Computed properties of Ir2In3 (P-3m1)

The starting structure is a calculated one from the Alexandria database (agm002154810).

Method
Our DFT code relaxed the cell in r2SCAN, with our DFT code's soft PAW datasets, plane waves to 500 eV, Gaussian smearing of 0.1 eV. A copy was also relaxed with the hybrid HSE06 (our DFT code).

Computing times, on virtual CPUs of a shared AMD EPYC server
Method | k-points | One run
r2SCAN (our DFT code) | 9×9×6 | 43 s on 1 CPU
r2SCAN+SOC (our DFT code) | 9×9×6 | 79 s on 1 CPU
MS-PBEl (VASP) | 9×9×6 | not given
HSE06 (our DFT code) | 7×7×5 | 70 s on 2 CPUs
One run is the wall time to compute the 5-atom cell from scratch, at fixed geometry with those k-points, plus any analysis of its bands, orbitals and charges, which differs between methods.

The plasma energy is the unscreened one, from the bands' slopes on the Fermi surface, which was sampled on a fine grid of its own, and not on the k-mesh. It is not the plasmon's energy, which is shifted by transitions between bands. Among metals that have been measured, Drude fits to optical data mostly come within 10% of such values for simple and noble metals. They are up to about 40% lower for transition metals and their compounds, and lower still for strongly correlated ones. The mean over directions is a root mean square. Spin-orbit coupling can matter with Ir: in tests on metals with 5d elements, it lowered the plasma energy by 5% typically and 17% at most. The resistivity is only the part that phonons cause in a perfect, ordered crystal, by the Boltzmann equation with harmonic phonons and no thermal expansion. In tests, half of 74 compounds measured 1.1 to 2 times r2SCAN's value, or 1.2 to 2.1 times PBEsol's, in part from their defects. A quarter measured more, carbides often several times as much, and a few about a third less than was computed. Spin-orbit coupling is left out, and can matter with Ir: in tests with Ta, W, Re, Ir and Pt, leaving it out put the resistivity 4 to 36% low. The mean over directions is the inverse of the mean conductivity, and is near a polycrystal's value. HSE06 tends to make a metal's bands too wide and its moments too large, so a GGA is often nearer to measurement.

Structure
The crystal is trigonal (P-3m1). Its primitive cell in fractional coordinates:
a, b, c = 4.508, 4.508, 5.521 Å; α, β, γ = 90°, 90°, 120°
In 0 0 0
In 0.3333 0.6667 0.6431
In 0.6667 0.3333 0.3569
Ir 0.3333 0.6667 0.1496
Ir 0.6667 0.3333 0.8504

Stability
At 0 K, r2SCAN finds no imaginary vibration in a supercell of 90 atoms.

Properties
Property | Method and value
Formation energy (eV/atom) | r2SCAN gives −0.225, HSE06 gives −0.245
Volume per atom (Å³) | r2SCAN gives 19.43, HSE06 gives 19.32
Resistivity from phonons at 300 K (mean over directions), in μΩ cm | r2SCAN gives 17.6
Drude plasma energy (mean over directions), in eV | r2SCAN gives 5.42

It has no band gap in r2SCAN. It has none in HSE06 either. MS-PBEl in the program VASP disagrees on the formation energy, giving −0.103 eV/atom.